Monoclinic NaK3Cl4 from first principles

This crystal was derived from CsK3Cl4 (C2/m; itself made from KCl by substitution) by replacing Cs by Na.

VASP relaxed the cell in PBE, with PBE PAW potentials (Na_pv, Cl, K_sv), a 520 eV cutoff, Gaussian smearing of 0.02 eV. That geometry also served for the hybrid HSE06@PBE (GPAW) and r2SCAN (VASP). A copy was also relaxed with the machine-learned potential PET-OMat-S.

Computing times, on virtual CPUs of a shared server
Method | k-points | One run
PBE (VASP) | 6×6×4 | not given
r2SCAN (VASP) | 6×6×4 | not given
HSE06@PBE (GPAW) | 4×4×2 | 9.1 min on 2 CPUs
PET-OMat-S | n/a | under 1 s on 1 CPU
One run is the wall time to compute the 8-atom cell from scratch, at fixed geometry with those k-points, plus any analysis of its bands, orbitals and charges, which differs between methods.

The crystal is monoclinic (C2/m). Its primitive cell in extended XYZ format, in Å:
8
Lattice="7.2951 -2.1922 -0.0056 7.2951 2.1922 -0.0056 -1.3321 0 7.5142" pbc="T T T"
Cl 1.315 0 2.696
Cl 7.778 0 6.656
Cl 5.48 0 0.847
Cl 11.943 0 4.806
K 6.629 0 3.751
K 2.579 0 5.654
K 10.679 0 1.849
Na 0 0 0

K has 6 Cl at 3.12 to 3.22 Å; Na has 6 Cl at 2.97 to 3.00 Å.

Property | Method and value
Band gap (eV) | PBE gives 4.95, HSE06@PBE gives 6.23, r2SCAN gives 5.63
Formation energy (eV/atom) | PBE gives −1.927, PET-OMat-S gives −2.049
Volume per atom (Å³) | PBE gives 30.04, PET-OMat-S gives 30.06
Bulk modulus (GPa) | PET-OMat-S gives 17
Harmonic-mean electron mass (m_e) | PBE gives 0.446
Harmonic-mean hole mass (m_e) | PBE gives 1.72
Shear modulus (GPa) | PET-OMat-S gives 10
Debye temperature from elasticity (K) | PET-OMat-S gives 237

In PBE the gap is direct; the valence edge is mainly Cl p; the conduction edge is mainly Cl s, K s and Na s. Local-orbital RPBE in the program SIESTA disagrees on the volume per atom, giving 32.19 Å³.

At 0 K, local-orbital RPBE in the program SIESTA finds no imaginary vibration at the zone centre.